Crystal record: CoNiTe2O2 (P4mm)

This crystal was modelled from NiTeO (P4/nmm) by replacing 50% of the Ni by Co in an ordered pattern.

Structure relaxed by PBEsol in our DFT code. Also run on that structure: LDA+U (GPAW; U = 3.3 eV on Co 3d, U = 6.2 eV on Ni 3d) and TASK (VASP).

Computing times, on virtual CPUs of a shared AMD EPYC server
Method | k-points | One run
PBEsol (our DFT code) | 10×10×5 | 74 s on 1 CPU
LDA+U (GPAW) | 10×10×5 | not given
TASK (VASP) | 10×10×5 | not given
One run is the wall time to compute the 6-atom cell from scratch, at fixed geometry with those k-points, plus any analysis of its bands, orbitals and charges, which differs between methods.

TASK is a meta-GGA for band gaps, whose exchange depends strongly on the kinetic energy density, with LDA correlation. The density of states is a broadened average over interpolated bands, and can be 20% or more from the value at the Fermi level itself. The spins were started parallel, and another order may lie lower.

The crystal is tetragonal (P4mm). Its primitive cell in extended XYZ format, in Å:
6
Lattice="-3.6946 0 0 0 -3.6946 0 0 0 7.6168" pbc="T T T"
O 0 0 0.025
O -1.847 -1.847 0.025
Co -1.847 0 0.479
Ni 0 -1.847 7.164
Te -1.847 0 2.889
Te 0 -1.847 4.651

At 0 K, PBEsol finds no imaginary vibration at the zone centre.

Formation energy (eV/atom): PBEsol gives −0.360
Spin moment per atom (μB): PBEsol gives 0.12, LDA+U gives 0.62, TASK gives 0.54
Volume per atom (Å³): PBEsol gives 17.33
Bulk modulus (GPa): PBEsol gives 104
Density of states at E_F (states/eV per atom): PBEsol gives 0.65, LDA+U gives 0.71, TASK gives 0.54
Shear modulus (GPa): PBEsol gives 22
Highest phonon at Γ (cm⁻¹): PBEsol gives 583

It has no band gap in PBEsol, and the states at the Fermi level are mainly Te p, Co d and Ni d. r2SCAN in our DFT code has no result, as it relaxes the crystal to another structure. The hybrid HSE06 in our DFT code has no result, as it relaxes the parent to another structure.